Relaxed structures: Co2InSb

Biaxial strain was applied to Co2InSb in the (100) plane. Positive strain is tensile. Indices refer to the conventional cell of the ordered crystal (C2/m). The atoms and the rest of the lattice relaxed, so that the only stress is the imposed one.

Co2InSb (C2/m), -1.5% biaxial strain in the (100) plane, relaxed in PBEsol (VASP):
{"group": "C2/m", "cell": {"a": 12.365, "b": 4.079, "c": 5.027, "beta": 98.37}, "sites": [["Co", "2a", 0, 0, 0], ["Co", "2c", 0, 0, 0.5], ["Co", "4i", 0.2014, 0, 0.3118], ["In", "4i", 0.0731, 0.5, 0.2814], ["Sb", "4i", 0.1779, 0, 0.8009]]}

Co2InSb (C2/m), -3% biaxial strain in the (100) plane, relaxed in PBEsol (VASP):
{"group": "C2/m", "cell": {"a": 12.559, "b": 4.017, "c": 4.951, "beta": 98.46}, "sites": [["Co", "2a", 0, 0, 0], ["Co", "2c", 0, 0, 0.5], ["Co", "4i", 0.2042, 0, 0.3134], ["In", "4i", 0.0763, 0.5, 0.2836], ["Sb", "4i", 0.1761, 0, 0.8018]]}

Co2InSb (C2/m), -4.5% biaxial strain in the (100) plane, relaxed in PBEsol (VASP):
{"group": "C2/m", "cell": {"a": 12.834, "b": 3.955, "c": 4.874, "beta": 98.95}, "sites": [["Co", "2a", 0, 0, 0], ["Co", "2c", 0, 0, 0.5], ["Co", "4i", 0.2128, 0, 0.3192], ["In", "4i", 0.0818, 0.5, 0.2886], ["Sb", "4i", 0.1729, 0, 0.8049]]}

Co2InSb (C2/m), -4.5% biaxial strain in the (100) plane, other dimensions held, relaxed in PBEsol (VASP):
{"group": "C2/m", "cell": {"a": 12.187, "b": 3.955, "c": 4.874, "beta": 97.93}, "sites": [["Co", "2a", 0, 0, 0], ["Co", "2c", 0, 0, 0.5], ["Co", "4i", 0.2061, 0, 0.3167], ["In", "4i", 0.0764, 0.5, 0.2828], ["Sb", "4i", 0.1765, 0, 0.8046]]}
